Relaxed structures: La2InBi5

In La2InBi5, one In atom in 4 was replaced by Ge or Pb. All runs used one cell of 32 atoms, in which the atoms and the lattice relaxed.

La2InBi5 (Cmmm), relaxed in HISS (our DFT code):
{"group": "Cmmm", "cell": {"a": 9.615, "b": 9.895, "c": 5.112}, "sites": [["Bi", "2d", 0, 0, 0.5], ["Bi", "4f", 0.25, 0.25, 0.5], ["Bi", "4g", 0.2316, 0.5, 0], ["In", "2c", 0, 0.5, 0.5], ["La", "4i", 0, 0.2326, 0]]}

La2InBi5 (Cmmm), relaxed in LDA (CP2K):
{"group": "Cmmm", "cell": {"a": 9.491, "b": 9.819, "c": 5.011}, "sites": [["Bi", "2d", 0, 0, 0.5], ["Bi", "4f", 0.25, 0.25, 0.5], ["Bi", "4g", 0.2368, 0.5, 0], ["In", "2c", 0, 0.5, 0.5], ["La", "4i", 0, 0.2396, 0]]}

Ge substituting for In in La2InBi5 (Cmmm), 1 in 4, relaxed in r2SCAN (our DFT code):
{"group": "Fmmm", "cell": {"a": 10.156, "b": 19.483, "c": 19.792}, "sites": [["Bi", "8h", 0, 0.2469, 0.5], ["Bi", "8i", 0, 0, 0.2526], ["Bi", "16k", 0.25, 0.1311, 0.25], ["Bi", "16m", 0, 0.1235, 0.3757], ["Bi", "16m", 0, 0.1264, 0.1242], ["Bi", "16o", 0.2434, 0.1178, 0], ["Ge", "4a", 0, 0, 0], ["In", "4b", 0, 0, 0.5], ["In", "8c", 0, 0.25, 0.25], ["La", "16j", 0.25, 0.25, 0.1188], ["La", "16n", 0.2391, 0, 0.1281]]}

Ge substituting for In in La2InBi5 (Cmmm), 1 in 4, relaxed in PBEsol (our DFT code):
{"group": "Fmmm", "cell": {"a": 9.961, "b": 19.256, "c": 19.538}, "sites": [["Bi", "8h", 0, 0.2477, 0.5], ["Bi", "8i", 0, 0, 0.2518], ["Bi", "16k", 0.25, 0.1283, 0.25], ["Bi", "16m", 0, 0.1237, 0.3756], ["Bi", "16m", 0, 0.1258, 0.124], ["Bi", "16o", 0.245, 0.1207, 0], ["Ge", "4a", 0, 0, 0], ["In", "4b", 0, 0, 0.5], ["In", "8c", 0, 0.25, 0.25], ["La", "16j", 0.25, 0.25, 0.1217], ["La", "16n", 0.2407, 0, 0.125]]}

Ge substituting for In in La2InBi5 (Cmmm), 1 in 4, relaxed in HSE06 (our DFT code):
{"group": "Fmmm", "cell": {"a": 10.122, "b": 19.503, "c": 19.625}, "sites": [["Bi", "8h", 0, 0.247, 0.5], ["Bi", "8i", 0, 0, 0.2527], ["Bi", "16k", 0.25, 0.1304, 0.25], ["Bi", "16m", 0, 0.1236, 0.3757], ["Bi", "16m", 0, 0.126, 0.1239], ["Bi", "16o", 0.2436, 0.1185, 0], ["Ge", "4a", 0, 0, 0], ["In", "4b", 0, 0, 0.5], ["In", "8c", 0, 0.25, 0.25], ["La", "16j", 0.25, 0.25, 0.1193], ["La", "16n", 0.2398, 0, 0.1284]]}

Ge substituting for In in La2InBi5 (Cmmm), 1 in 4, relaxed in HISS (our DFT code):
{"group": "Fmmm", "cell": {"a": 10.144, "b": 19.449, "c": 19.6}, "sites": [["Bi", "8h", 0, 0.2469, 0.5], ["Bi", "8i", 0, 0, 0.2529], ["Bi", "16k", 0.25, 0.1321, 0.25], ["Bi", "16m", 0, 0.1236, 0.3758], ["Bi", "16m", 0, 0.1262, 0.1238], ["Bi", "16o", 0.243, 0.1169, 0], ["Ge", "4a", 0, 0, 0], ["In", "4b", 0, 0, 0.5], ["In", "8c", 0, 0.25, 0.25], ["La", "16j", 0.25, 0.25, 0.1179], ["La", "16n", 0.2402, 0, 0.1303]]}

Ge substituting for In in La2InBi5 (Cmmm), 1 in 4, relaxed in LDA (CP2K):
{"group": "Fmmm", "cell": {"a": 9.96, "b": 19.153, "c": 19.478}, "sites": [["Bi", "8h", 0, 0.2476, 0.5], ["Bi", "8i", 0, 0, 0.2524], ["Bi", "16k", 0.25, 0.1299, 0.25], ["Bi", "16m", 0, 0.1235, 0.3757], ["Bi", "16m", 0, 0.1261, 0.1242], ["Bi", "16o", 0.2447, 0.1192, 0], ["Ge", "4a", 0, 0, 0], ["In", "4b", 0, 0, 0.5], ["In", "8c", 0, 0.25, 0.25], ["La", "16j", 0.25, 0.25, 0.1206], ["La", "16n", 0.24, 0, 0.1267]]}

Pb substituting for In in La2InBi5 (Cmmm), 1 in 4, relaxed in r2SCAN (our DFT code):
{"group": "Fmmm", "cell": {"a": 10.256, "b": 19.462, "c": 19.858}, "sites": [["Bi", "8h", 0, 0.2492, 0], ["Bi", "8i", 0, 0, 0.2487], ["Bi", "16k", 0.25, 0.1332, 0.25], ["Bi", "16m", 0, 0.1254, 0.3748], ["Bi", "16m", 0, 0.1255, 0.1259], ["Bi", "16o", 0.248, 0.1178, 0.5], ["In", "4b", 0, 0, 0.5], ["In", "8c", 0, 0.25, 0.25], ["La", "16j", 0.25, 0.25, 0.1182], ["La", "16n", 0.2468, 0, 0.3668], ["Pb", "4a", 0, 0, 0]]}

Pb substituting for In in La2InBi5 (Cmmm), 1 in 4, relaxed in PBEsol (our DFT code):
{"group": "Fmmm", "cell": {"a": 10.042, "b": 19.262, "c": 19.593}, "sites": [["Bi", "8h", 0, 0.2495, 0], ["Bi", "8i", 0, 0, 0.2492], ["Bi", "16k", 0.25, 0.13, 0.25], ["Bi", "16m", 0, 0.1252, 0.3749], ["Bi", "16m", 0, 0.1255, 0.1259], ["Bi", "16o", 0.2485, 0.1209, 0.5], ["In", "4b", 0, 0, 0.5], ["In", "8c", 0, 0.25, 0.25], ["La", "16j", 0.25, 0.25, 0.1216], ["La", "16n", 0.248, 0, 0.3702], ["Pb", "4a", 0, 0, 0]]}

Pb substituting for In in La2InBi5 (Cmmm), 1 in 4, relaxed in HSE06 (our DFT code):
{"group": "Fmmm", "cell": {"a": 10.2, "b": 19.463, "c": 19.738}, "sites": [["Bi", "8h", 0, 0.2493, 0.5], ["Bi", "8i", 0, 0, 0.2514], ["Bi", "16k", 0.25, 0.132, 0.25], ["Bi", "16m", 0, 0.1253, 0.3743], ["Bi", "16m", 0, 0.1255, 0.125], ["Bi", "16o", 0.2485, 0.1188, 0], ["In", "4a", 0, 0, 0], ["In", "8c", 0, 0.25, 0.25], ["La", "16j", 0.25, 0.25, 0.1189], ["La", "16n", 0.2463, 0, 0.1328], ["Pb", "4b", 0, 0, 0.5]]}

Pb substituting for In in La2InBi5 (Cmmm), 1 in 4, relaxed in HISS (our DFT code):
{"group": "Fmmm", "cell": {"a": 10.225, "b": 19.387, "c": 19.726}, "sites": [["Bi", "8h", 0, 0.249, 0], ["Bi", "8i", 0, 0, 0.2483], ["Bi", "16k", 0.25, 0.1335, 0.25], ["Bi", "16m", 0, 0.1254, 0.1258], ["Bi", "16m", 0, 0.1256, 0.3749], ["Bi", "16o", 0.248, 0.1174, 0.5], ["In", "4b", 0, 0, 0.5], ["In", "8c", 0, 0.25, 0.25], ["La", "16j", 0.25, 0.25, 0.1175], ["La", "16n", 0.2461, 0, 0.366], ["Pb", "4a", 0, 0, 0]]}

Pb substituting for In in La2InBi5 (Cmmm), 1 in 4, relaxed in LDA (CP2K):
{"group": "Fmmm", "cell": {"a": 10.034, "b": 19.111, "c": 19.564}, "sites": [["Bi", "8h", 0, 0.2494, 0], ["Bi", "8i", 0, 0, 0.2489], ["Bi", "16k", 0.25, 0.1317, 0.25], ["Bi", "16m", 0, 0.1253, 0.1257], ["Bi", "16m", 0, 0.1254, 0.3749], ["Bi", "16o", 0.2487, 0.1192, 0.5], ["In", "4b", 0, 0, 0.5], ["In", "8c", 0, 0.25, 0.25], ["La", "16j", 0.25, 0.25, 0.1202], ["La", "16n", 0.247, 0, 0.3687], ["Pb", "4a", 0, 0, 0]]}
